Relaxed structures: TiAl

The crystal structure of TiAl was changed from P4/mmm to CsCl type or Pnma. The composition was held, and the atoms and the lattice relaxed within each structure's symmetry.

TiAl (Pm-3m), unstable to distortion according to a learned potential, relaxed in r2SCAN (VASP):
{"group": "Pm-3m", "cell": {"a": 3.172}, "sites": [["Al", "1b", 0.5, 0.5, 0.5], ["Ti", "1a", 0, 0, 0]]}

TiAl (Pm-3m), unstable to distortion according to a learned potential, relaxed in BEEF-vdW (VASP):
{"group": "Pm-3m", "cell": {"a": 3.181}, "sites": [["Al", "1b", 0.5, 0.5, 0.5], ["Ti", "1a", 0, 0, 0]]}

TiAl (Pnma), relaxed in r2SCAN (VASP):
{"group": "Pnma", "cell": {"a": 5.236, "b": 4.496, "c": 5.454}, "sites": [["Al", "4c", 0.0855, 0.25, 0.3723], ["Ti", "4c", 0.119, 0.25, 0.8732]]}

TiAl (Pnma), relaxed in LDA (Quantum ESPRESSO):
{"group": "Pnma", "cell": {"a": 5.159, "b": 4.429, "c": 5.375}, "sites": [["Al", "4c", 0.0878, 0.25, 0.3728], ["Ti", "4c", 0.1174, 0.25, 0.8743]]}

TiAl (Pnma), relaxed in BEEF-vdW (VASP):
{"group": "Pnma", "cell": {"a": 5.248, "b": 4.509, "c": 5.469}, "sites": [["Al", "4c", 0.087, 0.25, 0.3725], ["Ti", "4c", 0.1177, 0.25, 0.8739]]}
